Crystal record: Ca8N2Bi2TeSe (Amm2)

This crystal was derived from Ca4NAsTe (Cmcm) by replacing As by P, then replacing 50% of the Te by Se in an ordered pattern, then replacing P by Bi.

How was it computed?
HSE06: hybrid DFT (our DFT code), gave the structure
r2SCAN: meta-GGA DFT (our DFT code), relaxed for itself
MACE-MPA-0: machine-learned potential, relaxed for itself

Computing times, on virtual CPUs of a shared Intel Xeon server
Method | k-points | One run
HSE06 (our DFT code) | 2×2×2 | 3.6 min on 1 CPU
r2SCAN (our DFT code) | 4×4×4 | 3.2 min on 2 CPUs
r2SCAN+SOC (our DFT code) | 4×4×4 | 8.5 min on 8 CPUs
r2SCAN0 (our DFT code) | 3×3×3 | 2.6 min on 6 CPUs
MACE-MPA-0 | n/a | under 1 s on 1 CPU
One run is the wall time to compute the 14-atom cell from scratch, at fixed geometry with those k-points, plus any analysis of its bands, orbitals and charges, which differs between methods. Semilocal runs correct the energies, forces and stresses of HSE06 (our DFT code) and r2SCAN0 (our DFT code) for a coarse k-mesh, and a single run's time leaves them out.

Spin-orbit coupling is left out of the properties listed below, though the crystal holds Bi and Te. The HSE06 k-mesh is coarse, which can put its gap about 0.1 eV off.

What does the calculation predict?
Method | Band gap (eV) | Formation energy (eV/atom) | Volume per atom (Å³) | Bulk modulus (GPa)
HSE06 | 1.44 | −1.295 | 25.95 | n/a
r2SCAN | 1.08 | −1.419 | 25.90 | n/a
MACE-MPA-0 | n/a | −1.223 | 26.14 | 46

In HSE06 the gap is indirect. r2SCAN0 typically makes a semiconductor's gap 0.7 eV too wide. The hybrid r2SCAN0 in our DFT code disagrees on the band gap, giving 2.31 eV. LDA in the program VASP disagrees on the band gap, giving 0.63 eV.

What is known of its stability?
At 0 K, HSE06 finds no imaginary vibration at the zone centre.

Where are the atoms?
data_Ca8N2Bi2TeSe
_symmetry_space_group_name_H-M 'Amm2'
_symmetry_Int_Tables_number 38
_cell_length_a 6.768
_cell_length_b 6.752
_cell_length_c 15.901
_cell_angle_alpha 90
_cell_angle_beta 90
_cell_angle_gamma 90
loop_
_atom_site_label
_atom_site_fract_x
_atom_site_fract_y
_atom_site_fract_z
N1 0.5 0 0.2512
N2 0 0 0.7471
Ca1 0.5 0 0.0945
Ca2 0 0 0.9041
Ca3 0.5 0 0.4075
Ca4 0 0 0.5962
Ca5 0.2529 0.252 0.2483
Bi1 0.5 0 0.8948
Bi2 0 0 0.1049
Se1 0.5 0 0.6135
Te1 0 0 0.3931